Relaxed structures from a DFT study of 3C-SiC (F-43m) with Ga on 0.926% of the Si sites (4.5×10²⁰ cm⁻³); periodic array of neutral dopants, at the undoped r2SCAN lattice

They can include metastable forms, forms that only their symmetry keeps from distorting, and reference structures, such as a clean host or a free molecule. Many lattices were held, and may come from another functional.

A doped cell (108 C, 1 Ga and 107 Si atoms), relaxed in r2SCAN on the undoped crystal's lattice:
216
Lattice="13.07 0 0 0 13.07 0 0 0 13.07" pbc="T T T"
Ga 0 0 0
Si 4.354 0 0
Si 8.716 0 0
Si 2.183 2.183 0.012
Si 6.535 2.179 0
Si 0 4.354 0
Si 4.362 4.362 0
Si 8.708 4.362 0
Si 2.179 6.535 0
Si 6.535 6.535 0
Si 10.891 6.535 0
Si 0 8.716 0
Si 4.362 8.708 0
Si 8.708 8.708 0
Si 6.535 10.891 0
Si 10.887 10.887 0.012
C 5.446 1.09 1.09
C 9.803 1.089 1.089
C 3.282 3.282 1.091
C 7.623 3.269 1.09
C 11.981 3.267 1.089
C 1.09 5.446 1.09
C 5.45 5.45 1.09
C 9.801 5.447 1.09
C 3.269 7.623 1.09
C 7.62 7.62 1.09
C 11.98 7.624 1.09
C 1.089 9.803 1.089
C 5.447 9.801 1.09
C 9.788 9.788 1.091
C 3.267 11.981 1.089
C 7.624 11.98 1.09
C 1.155 1.155 1.155
C 11.915 11.915 1.155
Si 2.183 0.012 2.183
Si 6.535 0 2.179
Si 0.012 2.183 2.183
Si 4.358 2.18 2.18
Si 8.715 2.177 2.177
Si 2.18 4.358 2.18
Si 6.535 4.357 2.179
Si 10.893 4.355 2.177
Si 0 6.535 2.179
Si 4.357 6.535 2.179
Si 8.713 6.535 2.179
Si 2.177 8.715 2.177
Si 6.535 8.713 2.179
Si 10.89 8.712 2.18
Si 4.355 10.893 2.177
Si 8.712 10.89 2.18
Si 13.059 10.887 2.183
Si 10.887 13.059 2.183
C 3.282 1.091 3.282
C 7.623 1.09 3.269
C 11.981 1.089 3.267
C 1.091 3.282 3.282
C 5.448 3.27 3.27
C 9.802 3.268 3.268
C 3.27 5.448 3.27
C 7.624 5.446 3.268
C 11.98 5.447 3.269
C 1.09 7.623 3.269
C 5.446 7.624 3.268
C 9.8 7.622 3.27
C 3.268 9.802 3.268
C 7.622 9.8 3.27
C 11.979 9.788 3.282
C 1.089 11.981 3.267
C 5.447 11.98 3.269
C 9.788 11.979 3.282
Si 0 0 4.354
Si 4.362 0 4.362
Si 8.708 0 4.362
Si 2.18 2.18 4.358
Si 6.535 2.179 4.357
Si 10.893 2.177 4.355
Si 0 4.362 4.362
Si 4.357 4.357 4.357
Si 8.713 4.357 4.357
Si 2.179 6.535 4.357
Si 6.535 6.535 4.356
Si 10.891 6.535 4.357
Si 0 8.708 4.362
Si 4.357 8.713 4.357
Si 8.713 8.713 4.357
Si 2.177 10.893 4.355
Si 6.535 10.891 4.357
Si 10.89 10.89 4.358
C 1.09 1.09 5.446
C 5.45 1.09 5.45
C 9.801 1.09 5.447
C 3.27 3.27 5.448
C 7.624 3.268 5.446
C 11.98 3.269 5.447
C 1.09 5.45 5.45
C 5.447 5.447 5.447
C 9.802 5.446 5.446
C 3.268 7.624 5.446
C 7.623 7.623 5.447
C 11.98 7.62 5.45
C 1.09 9.801 5.447
C 5.446 9.802 5.446
C 9.8 9.8 5.448
C 3.269 11.98 5.447
C 7.62 11.98 5.45
C 11.98 11.98 5.446
Si 2.179 0 6.535
Si 6.535 0 6.535
Si 10.891 0 6.535
Si 0 2.179 6.535
Si 4.357 2.179 6.535
Si 8.713 2.179 6.535
Si 2.179 4.357 6.535
Si 6.535 4.356 6.535
Si 10.891 4.357 6.535
Si 0 6.535 6.535
Si 4.356 6.535 6.535
Si 8.714 6.535 6.535
Si 2.179 8.713 6.535
Si 6.535 8.714 6.535
Si 10.891 8.713 6.535
Si 0 10.891 6.535
Si 4.357 10.891 6.535
Si 8.713 10.891 6.535
C 3.269 1.09 7.623
C 7.62 1.09 7.62
C 11.98 1.09 7.624
C 1.09 3.269 7.623
C 5.446 3.268 7.624
C 9.8 3.27 7.622
C 3.268 5.446 7.624
C 7.623 5.447 7.623
C 11.98 5.45 7.62
C 1.09 7.62 7.62
C 5.447 7.623 7.623
C 9.802 7.624 7.624
C 3.27 9.8 7.622
C 7.624 9.802 7.624
C 11.98 9.801 7.623
C 1.09 11.98 7.624
C 5.45 11.98 7.62
C 9.801 11.98 7.623
Si 0 0 8.716
Si 4.362 0 8.708
Si 8.708 0 8.708
Si 2.177 2.177 8.715
Si 6.535 2.179 8.713
Si 10.89 2.18 8.712
Si 0 4.362 8.708
Si 4.357 4.357 8.713
Si 8.713 4.357 8.713
Si 2.179 6.535 8.713
Si 6.535 6.535 8.714
Si 10.891 6.535 8.713
Si 0 8.708 8.708
Si 4.357 8.713 8.713
Si 8.713 8.713 8.713
Si 2.18 10.89 8.712
Si 6.535 10.891 8.713
Si 10.893 10.893 8.715
C 1.089 1.089 9.803
C 5.447 1.09 9.801
C 9.788 1.091 9.788
C 3.268 3.268 9.802
C 7.622 3.27 9.8
C 11.979 3.282 9.788
C 1.09 5.447 9.801
C 5.446 5.446 9.802
C 9.8 5.448 9.8
C 3.27 7.622 9.8
C 7.624 7.624 9.802
C 11.98 7.623 9.801
C 1.091 9.788 9.788
C 5.448 9.8 9.8
C 9.802 9.802 9.802
C 3.282 11.979 9.788
C 7.623 11.98 9.801
C 11.981 11.981 9.803
Si 6.535 0 10.891
Si 10.887 0.012 10.887
Si 4.355 2.177 10.893
Si 8.712 2.18 10.89
Si 13.059 2.183 10.887
Si 2.177 4.355 10.893
Si 6.535 4.357 10.891
Si 10.89 4.358 10.89
Si 0 6.535 10.891
Si 4.357 6.535 10.891
Si 8.713 6.535 10.891
Si 2.18 8.712 10.89
Si 6.535 8.713 10.891
Si 10.893 8.715 10.893
Si 0.012 10.887 10.887
Si 4.358 10.89 10.89
Si 8.715 10.893 10.893
Si 2.183 13.059 10.887
C 11.915 1.155 11.915
C 1.155 11.915 11.915
C 3.267 1.089 11.981
C 7.624 1.09 11.98
C 1.089 3.267 11.981
C 5.447 3.269 11.98
C 9.788 3.282 11.979
C 3.269 5.447 11.98
C 7.62 5.45 11.98
C 11.98 5.446 11.98
C 1.09 7.624 11.98
C 5.45 7.62 11.98
C 9.801 7.623 11.98
C 3.282 9.788 11.979
C 7.623 9.801 11.98
C 11.981 9.803 11.981
C 5.446 11.98 11.98
C 9.803 11.981 11.981
Si 10.887 2.183 13.059
Si 2.183 10.887 13.059
